Crystal record: Mg2SnO2Se2 (Cm)

This crystal was built from Mg2GeO2S2 (Cm; itself made from Mg2SiO4 by substitution) by replacing S by Se, then replacing Ge by Sn.

Structure relaxed by PBEsol in the program VASP. Also run on that structure: the hybrid PBE0@PBE (GPAW) and PBE (GPAW). Relaxed separately: the machine-learned potential SevenNet-l3i5.

Computing times, on virtual CPUs of a shared server
Method | k-points | One run
PBEsol (VASP) | 4×4×5 | not given
PBE (GPAW) | 4×4×5 | 4.8 min on 6 CPUs
PBE0@PBE (GPAW) | 2×2×3 | 2.9 min on 6 CPUs
SevenNet-l3i5 | n/a | under 1 s on 1 CPU
One run is the wall time to compute the 14-atom cell from scratch, at fixed geometry with those k-points, plus any analysis of its bands, orbitals and charges, which differs between methods.

A machine-learned potential finds that this structure, once disturbed, distorts and gains at least 9 meV per atom.

The crystal is monoclinic (Cm). Its primitive cell in extended XYZ format, in Å:
14
Lattice="-4.6058 -0.1388 5.5323 4.6058 -0.1388 5.5323 0 5.853 0.0398" pbc="T T T"
O 0 1.176 8.43
O -1.391 2.032 4.057
O 1.391 2.032 4.057
O 0 3.848 9.592
Mg 1.459 2.418 9.055
Mg 0 3.012 5.139
Mg 0 4.617 0.493
Mg -1.459 2.418 9.055
Se 0 4.674 3.139
Se 0 1.556 0.395
Se 1.869 3.902 6.755
Se -1.869 3.902 6.755
Sn 0 5.132 7.945
Sn 0 1.235 2.885

Sn has 2 O at 1.97 to 2.09 and 2 Se at 2.42 to 2.53 Å.

Band gap (eV): PBEsol gives 0.20, PBE0@PBE gives 1.83, PBE gives 0.29
Formation energy (eV/atom): PBEsol gives −1.398, SevenNet-l3i5 gives −1.365
Volume per atom (Å³): PBEsol gives 21.31, SevenNet-l3i5 gives 22.37

The PBEsol gap is so narrow that the bands may be crossed or inverted.

At 0 K, SevenNet-l3i5 finds a vibration that is very soft or unstable.